Crystal record: Na3Sc3Ag6AsP5 (P3)

Na3Sc3Ag6AsP5 was derived from NaScAg2As2 (P-62m; itself made from CaAgP by substitution) by replacing 83.3% of the As by P in an ordered pattern.

The geometry is from PBE (GPAW, 500 eV cutoff) under symmetry constraints. Values from the machine-learned potential PET-MAD-S 1.6 follow a separate relaxation.

Computing times, on virtual CPUs of a shared server
Method | k-points | One run
PBE (GPAW) | 3×3×2 | 7.4 min on 2 CPUs
HSE06 (VASP) | 2×2×1 | not given
PET-MAD-S 1.6 | n/a | under 1 s on 1 CPU
One run is the wall time to compute the 18-atom cell from scratch, at fixed geometry with those k-points, plus any analysis of its bands, orbitals and charges, which differs between methods.

The formation energy's elemental references include orthorhombic P.

The crystal is trigonal (P3). Its primitive cell in POSCAR format:
Na3Sc3Ag6AsP5
1.0
6.8214 0 0
-3.4107 5.9075 0
0 0 8.3549
Na Sc P As Ag
3 3 5 1 6
Direct
0.5804 0.0014 0.9984
0.421 0.4196 0.9984
0.9986 0.579 0.9984
0.5982 0.0023 0.5029
0.4041 0.4018 0.5029
0.9977 0.5959 0.5029
0 0 0.9969
0.3333 0.6667 0.7145
0.6667 0.3333 0.718
0 0 0.503
0.6667 0.3333 0.285
0.3333 0.6667 0.274
0.2564 0.9991 0.7509
0.7427 0.7436 0.7509
0.0009 0.2573 0.7509
0.2566 0.0115 0.2507
0.755 0.7434 0.2507
0.9885 0.245 0.2507

At 0 K, PET-MAD-S 1.6 finds no imaginary vibration in a supercell of 72 atoms. Its PBE energy of mixing from NaScAg2As2 and NaScAg2P2 in the P-62m structure is +3 meV/atom.

Method | Formation energy (eV/atom) | Volume per atom (Å³) | Bulk modulus (GPa)
PBE | −0.554 | 18.70 | n/a
PET-MAD-S 1.6 | −0.642 | 18.52 | 67

It has no band gap in PBE.